Orthorhombic TiCo2NiSi2 from first principles

TiCo2NiSi2 was modelled from VCo2NiSi2 (Pmn21; itself made from VCoSi by substitution) by replacing V by Ti.

The geometry is from PBE (VASP, 500 eV cutoff) under symmetry constraints. Values from the machine-learned potential SevenNet-l3i5 follow a separate relaxation.

Computing times, on virtual CPUs of a shared server
Method | k-points | One run
PBE (VASP) | 8×5×4 | 4 min on 2 CPUs
SevenNet-l3i5 | n/a | 1.1 s on 1 CPU
One run is the wall time to compute the 12-atom cell from scratch, at fixed geometry with those k-points, plus any analysis of its bands, orbitals and charges, which differs between methods.

The density of states is a broadened average over interpolated bands, and can be 20% or more from the value at the Fermi level itself. The properties listed below are for a state with no moment on Co or Ni.

The crystal is orthorhombic (Pmn21). Its primitive cell in fractional coordinates:
a, b, c = 3.643, 5.851, 6.847 Å; α, β, γ = 90°, 90°, 90°
Si 0.5 0.9509 0.3682
Si 0.5 0.504 0.1335
Si 0 0.496 0.6335
Si 0 0.0491 0.8682
Ti 0 0.2595 0.3155
Ti 0.5 0.7405 0.8155
Co 0.5 0.1092 0.0617
Co 0.5 0.5848 0.4548
Co 0 0.8908 0.5617
Co 0 0.4152 0.9548
Ni 0 0.793 0.1664
Ni 0.5 0.207 0.6664

Formation energy (eV/atom): PBE gives −0.609, SevenNet-l3i5 gives −0.677
Volume per atom (Å³): PBE gives 12.16, SevenNet-l3i5 gives 11.99
Bulk modulus (GPa): SevenNet-l3i5 gives 186
Density of states within 0.4 eV of E_F (states/eV per atom): PBE gives 0.80

It has no band gap in PBE, and the states at the Fermi level are mainly Co d, Ti d and Ni d.

At 0 K, SevenNet-l3i5 finds no imaginary vibration in a supercell of 24 atoms.